Crystal record: FeCoPt5 (R3m)

FeCoPt5 was modelled from FeCoNi5 (R3m; itself made from Ni by substitution) by replacing Ni by Pt.

Method
The geometry is from r2SCAN (VASP, 450 eV cutoff) under symmetry constraints. Single-point runs followed with optPBE-vdW (VASP). Values from PBEsol (VASP) and the machine-learned potential PET-OMat-S follow a separate relaxation.

Computing times, on virtual CPUs of a shared Intel Xeon server
Method | k-points | One run
r2SCAN (VASP) | 16×16×16 | not given
PBEsol (VASP) | 16×16×16 | not given
optPBE-vdW (VASP) | 16×16×16 | not given
PET-OMat-S | n/a | under 1 s on 1 CPU
PBEsol+DMFT (w2dynamics) | 14×14×14 | 14 min on 16 CPUs
One run is the wall time to compute the 7-atom cell from scratch, at fixed geometry with those k-points, plus any analysis of its bands, orbitals and charges, which differs between methods. DMFT's k-points and times are for primitive cells, which can have fewer atoms, and one run covers its bands and all the iterations of its loop.

r2SCAN tends to overstate a metal's moments. optPBE-vdW is a nonlocal van der Waals functional whose exchange was fitted to molecular dimers. The density of states is a broadened average over interpolated bands, and can be 20% or more from the value at the Fermi level itself. The spins were started parallel, and another order may lie lower.

Structure
The crystal is trigonal (R3m). Its primitive cell in extended XYZ format, in Å:
7
Lattice="-2.737 0 0 1.3685 -2.3703 0 1.3685 0.7901 15.6271" pbc="T T T"
Fe 0 0 6.723
Co 0 0 13.374
Pt 0 -1.58 15.44
Pt 1.369 -0.79 11.292
Pt 0 -1.58 8.831
Pt -1.369 -0.79 4.632
Pt 0 -1.58 2.217

Properties
Property | Method and value
Formation energy (eV/atom) | r2SCAN gives −0.154, PBEsol gives −0.082, PET-OMat-S gives −0.111
Spin moment per atom (μB) | r2SCAN gives 0.99, PBEsol gives 0.90, optPBE-vdW gives 0.91
Volume per atom (Å³) | r2SCAN gives 14.48, PBEsol gives 14.08, PET-OMat-S gives 14.63
Bulk modulus (GPa) | PET-OMat-S gives 192
Density of states at E_F (states/eV per atom) | r2SCAN gives 0.83, PBEsol gives 1.01, optPBE-vdW gives 1.03

It has no band gap in r2SCAN, and the states at the Fermi level are mainly Pt d and Co d. The force field EAM disagrees on the bulk modulus, giving 249 GPa. Dynamical mean-field theory (PBEsol+DMFT in w2dynamics; U = 7.3 eV and J = 0.88 eV on Co d; U = 6.6 eV and J = 0.82 eV on Fe d) describes the paramagnet at 600 K. Such results depend on U and J. The paramagnet is a bad metal, in which d electrons of Fe scatter too strongly to form quasiparticles, so it has no mass enhancement. It has unscreened d moments of up to 2.7 μB.

Stability
At 0 K, PET-OMat-S finds a vibration that is very soft or unstable.